Relaxed structures: Hf2Zr2Se4Te3S

In a sheet of Hf2Zr2Se4Te3S, a fraction x of the Zr atoms was replaced by Sn. Every composition used one cell of 12 atoms with 2 of these sites, and the atoms and the in-plane lattice relaxed.

A sheet of Hf2Zr2Se4Te3S, relaxed in r2SCAN (VASP):
12
Lattice="-3.8494 -6.6769 0 7.6987 0 0 0 0 16.4361" pbc="T T F"
Te 1.925 -5.55 6.541
Te 0.004 -2.243 6.535
Te 3.845 -2.243 6.535
S -1.925 -5.54 7.048
Hf -0.049 -4.48 8.38
Hf 3.898 -4.48 8.38
Zr 1.925 -1.079 8.387
Zr 5.774 -1.106 8.41
Se 1.925 -3.361 9.843
Se 0.018 -6.659 9.902
Se 3.832 -6.659 9.902
Se -1.925 -3.34 9.893

A sheet of Hf2Zr2Se4Te3S, relaxed in PBE (CP2K):
12
Lattice="-3.8341 -6.6531 0 7.6683 0 0 0 0 16.4361" pbc="T T F"
Te 1.917 -5.533 6.503
Te 0.005 -2.237 6.496
Te 3.829 -2.237 6.496
S -1.917 -5.518 7.024
Hf -0.053 -4.464 8.381
Hf 3.887 -4.464 8.381
Zr 1.917 -1.077 8.387
Zr 5.751 -1.095 8.413
Se 0.017 -6.636 9.936
Se 3.817 -6.636 9.936
Se -1.917 -3.328 9.926
Se 1.917 -3.347 9.876

A sheet of Hf2ZrSnSe4Te3S, relaxed in PBEsol (GPAW):
12
Lattice="-3.839 -6.6635 0 7.6779 0 0 0 0 16.4296" pbc="T T F"
Te 1.919 -5.339 6.527
Te 0.192 -2.337 6.523
Te 3.647 -2.337 6.523
S -1.919 -5.538 7.123
Sn 5.758 -1.115 7.997
Hf -0.074 -4.483 8.502
Hf 3.913 -4.483 8.502
Zr 1.919 -1.026 8.521
Se 1.919 -3.347 9.911
Se 5.758 -3.231 9.866
Se 3.95 -0.041 9.86
Se 7.567 -0.041 9.86

A sheet of Hf2ZrSnSe4Te3S, relaxed in r2SCAN (VASP):
12
Lattice="-3.8957 -6.7645 0 7.7913 0 0 0 0 16.4296" pbc="T T F"
Te 1.948 -5.462 6.54
Te 0.152 -2.352 6.534
Te 3.744 -2.352 6.534
S -1.948 -5.616 7.148
Sn 5.843 -1.128 8.026
Hf -0.076 -4.551 8.488
Hf 3.971 -4.551 8.488
Zr 1.948 -1.057 8.516
Se 5.843 -3.295 9.847
Se 3.998 -0.026 9.85
Se 7.689 -0.026 9.85
Se 1.948 -3.406 9.892

A sheet of Hf2ZrSnSe4Te3S, relaxed in PBE (CP2K):
12
Lattice="-3.9045 -6.7911 0 7.8091 0 0 0 0 16.4296" pbc="T T F"
Te 1.952 -5.458 6.503
Te 0.177 -2.372 6.501
Te 3.728 -2.372 6.501
S -1.952 -5.639 7.123
Sn 5.857 -1.127 8.027
Hf -0.084 -4.575 8.486
Hf 3.989 -4.575 8.486
Zr 1.952 -1.058 8.524
Se 1.952 -3.42 9.906
Se 5.857 -3.338 9.883
Se 3.985 -0.012 9.888
Se 7.728 -0.012 9.888

A sheet of Hf2Sn2Se4Te3S, relaxed in PBEsol (GPAW):
12
Lattice="-3.7451 -6.8498 0 7.4903 0 0 0 0 16.4202" pbc="T T F"
Te 1.873 -5.494 6.515
Te -0.051 -2.46 6.514
Te 3.796 -2.46 6.514
S -1.873 -5.643 7.029
Sn 5.618 -0.988 8.218
Sn 1.873 -1.128 8.281
Hf -0.076 -4.63 8.508
Hf 3.821 -4.63 8.508
Se 1.873 -3.467 9.877
Se 5.618 -3.324 9.869
Se -0.008 -0.013 9.911
Se 3.753 -0.013 9.911

A sheet of Hf2Sn2Se4Te3S, relaxed in r2SCAN (VASP):
12
Lattice="-3.8011 -6.9187 0 7.6022 0 0 0 0 16.4202" pbc="T T F"
Te 1.901 -5.601 6.517
Te -0.02 -2.43 6.523
Te 3.821 -2.43 6.523
S -1.901 -5.713 7.054
Sn 5.702 -1.02 8.23
Sn 1.901 -1.149 8.345
Hf -0.083 -4.672 8.473
Hf 3.884 -4.672 8.473
Se 0.022 -6.916 9.902
Se 3.779 -6.916 9.902
Se 1.901 -3.525 9.858
Se 5.702 -3.388 9.855

A sheet of Hf2Sn2Se4Te3S, relaxed in PBE (CP2K):
12
Lattice="-3.8287 -6.9841 0 7.6575 0 0 0 0 16.4202" pbc="T T F"
Te 1.914 -5.624 6.479
Te -0.013 -2.482 6.486
Te 3.842 -2.482 6.486
S -1.914 -5.734 7.036
Sn 5.743 -1.013 8.217
Sn 1.914 -1.195 8.382
Hf -0.101 -4.718 8.465
Hf 3.93 -4.718 8.465
Se 0.034 -6.947 9.934
Se 3.795 -6.947 9.934
Se 1.914 -3.595 9.889
Se 5.743 -3.434 9.879
